Relaxed structures: Ge8S3Se3Te2

In Ge8S3Se3Te2, every Ge atom was replaced by Cd, Sn or Pb. Each began in the structure of Ge8S3Se3Te2, and the atoms and the lattice relaxed within its symmetry.

Ge8S3Se3Te2 (Pm), relaxed in LDA (CP2K):
{"group": "Pm", "cell": {"a": 4.342, "b": 3.832, "c": 21.174, "beta": 90.08}, "sites": [["Ge", "1a", 0.5585, 0, 0.1723], ["Ge", "1a", 0.6426, 0, 0.7004], ["Ge", "1a", 0.8627, 0, 0.9442], ["Ge", "1a", 0.9265, 0, 0.4384], ["Ge", "1b", 0.1099, 0.5, 0.5751], ["Ge", "1b", 0.1513, 0.5, 0.0411], ["Ge", "1b", 0.3687, 0.5, 0.307], ["Ge", "1b", 0.3936, 0.5, 0.8129], ["S", "1a", 0.4962, 0, 0.0598], ["S", "1b", 0.5172, 0.5, 0.9259], ["S", "1b", 0.9989, 0.5, 0.6865], ["Se", "1a", 0.0112, 0, 0.8268], ["Se", "1a", 0.5027, 0, 0.5839], ["Se", "1a", 0.9785, 0, 0.32], ["Te", "1b", 0.4863, 0.5, 0.4355], ["Te", "1b", 0.995, 0.5, 0.1702]]}

Cd8S3Se3Te2 (started in P4mm), relaxed in LDA (CP2K):
{"group": "Pm", "cell": {"a": 3.957, "b": 3.953, "c": 22.992, "beta": 90.0}, "sites": [["Cd", "1a", 0.7501, 0, 0.4281], ["Cd", "1a", 0.7503, 0, 0.1628], ["Cd", "1a", 0.7504, 0, 0.695], ["Cd", "1a", 0.7507, 0, 0.9336], ["Cd", "1b", 0.2497, 0.5, 0.3133], ["Cd", "1b", 0.2497, 0.5, 0.0467], ["Cd", "1b", 0.2498, 0.5, 0.8141], ["Cd", "1b", 0.2498, 0.5, 0.5827], ["S", "1a", 0.7498, 0, 0.0498], ["S", "1b", 0.25, 0.5, 0.6986], ["S", "1b", 0.25, 0.5, 0.9344], ["Se", "1a", 0.7497, 0, 0.8161], ["Se", "1a", 0.7498, 0, 0.3117], ["Se", "1a", 0.7498, 0, 0.578], ["Te", "1b", 0.2501, 0.5, 0.4517], ["Te", "1b", 0.2503, 0.5, 0.1832]]}

Sn8S3Se3Te2 (Pm), relaxed in LDA (CP2K):
{"group": "Pm", "cell": {"a": 4.527, "b": 4.107, "c": 22.533, "beta": 90.04}, "sites": [["S", "1a", 0.512, 0, 0.0622], ["S", "1b", 0.0083, 0.5, 0.6857], ["S", "1b", 0.4949, 0.5, 0.9264], ["Se", "1a", 0.518, 0, 0.581], ["Se", "1a", 0.9749, 0, 0.3211], ["Se", "1a", 0.983, 0, 0.8253], ["Sn", "1a", 0.5644, 0, 0.1783], ["Sn", "1a", 0.6372, 0, 0.699], ["Sn", "1a", 0.852, 0, 0.9443], ["Sn", "1a", 0.9387, 0, 0.4416], ["Sn", "1b", 0.1095, 0.5, 0.5716], ["Sn", "1b", 0.1554, 0.5, 0.042], ["Sn", "1b", 0.377, 0.5, 0.8104], ["Sn", "1b", 0.3788, 0.5, 0.3055], ["Te", "1b", 0.014, 0.5, 0.1713], ["Te", "1b", 0.4819, 0.5, 0.4343]]}

Pb8S3Se3Te2 (Pm), relaxed in LDA (CP2K):
{"group": "Pm", "cell": {"a": 4.29, "b": 4.256, "c": 24.373, "beta": 90.67}, "sites": [["Pb", "1a", 0.7298, 0, 0.1715], ["Pb", "1a", 0.7481, 0, 0.4304], ["Pb", "1a", 0.7827, 0, 0.9347], ["Pb", "1a", 0.7891, 0, 0.6892], ["Pb", "1b", 0.2527, 0.5, 0.3125], ["Pb", "1b", 0.2667, 0.5, 0.8102], ["Pb", "1b", 0.2688, 0.5, 0.0506], ["Pb", "1b", 0.276, 0.5, 0.5733], ["S", "1a", 0.711, 0, 0.0575], ["S", "1b", 0.2269, 0.5, 0.9377], ["S", "1b", 0.237, 0.5, 0.6956], ["Se", "1a", 0.7381, 0, 0.3129], ["Se", "1a", 0.7438, 0, 0.8168], ["Se", "1a", 0.7569, 0, 0.5718], ["Te", "1b", 0.2261, 0.5, 0.1877], ["Te", "1b", 0.2464, 0.5, 0.4476]]}

Sn8S3Se3Te2 (Pm), held on the lattice of Ge8S3Se3Te2, relaxed in rev-vdW-DF2 (VASP):
{"group": "Pm", "cell": {"a": 4.444, "b": 3.904, "c": 22.092, "beta": 90.13}, "sites": [["S", "1a", 0.5252, 0, 0.0647], ["S", "1b", 0.0161, 0.5, 0.6845], ["S", "1b", 0.4679, 0.5, 0.9269], ["Se", "1a", 0.5216, 0, 0.5759], ["Se", "1a", 0.9631, 0, 0.8219], ["Se", "1a", 0.9822, 0, 0.3213], ["Sn", "1a", 0.5325, 0, 0.1855], ["Sn", "1a", 0.6124, 0, 0.6972], ["Sn", "1a", 0.8573, 0, 0.9441], ["Sn", "1a", 0.9863, 0, 0.446], ["Sn", "1b", 0.0712, 0.5, 0.5672], ["Sn", "1b", 0.1385, 0.5, 0.0442], ["Sn", "1b", 0.3905, 0.5, 0.8079], ["Sn", "1b", 0.4241, 0.5, 0.3036], ["Te", "1b", 0.011, 0.5, 0.1748], ["Te", "1b", 0.5002, 0.5, 0.4342]]}

Sn8S3Se3Te2 (Pm), held on the lattice of Ge8S3Se3Te2, relaxed in LDA (CP2K):
{"group": "Pm", "cell": {"a": 4.293, "b": 3.846, "c": 21.513, "beta": 91.06}, "sites": [["S", "1a", 0.5278, 0, 0.0643], ["S", "1b", 0.012, 0.5, 0.6855], ["S", "1b", 0.471, 0.5, 0.927], ["Se", "1a", 0.5148, 0, 0.576], ["Se", "1a", 0.9637, 0, 0.822], ["Se", "1a", 0.9821, 0, 0.3203], ["Sn", "1a", 0.5389, 0, 0.1867], ["Sn", "1a", 0.6033, 0, 0.6981], ["Sn", "1a", 0.8632, 0, 0.9449], ["Sn", "1a", 0.9911, 0, 0.4461], ["Sn", "1b", 0.0573, 0.5, 0.5675], ["Sn", "1b", 0.1388, 0.5, 0.0426], ["Sn", "1b", 0.3909, 0.5, 0.8071], ["Sn", "1b", 0.429, 0.5, 0.3035], ["Te", "1b", 0.0145, 0.5, 0.1733], ["Te", "1b", 0.5017, 0.5, 0.4351]]}
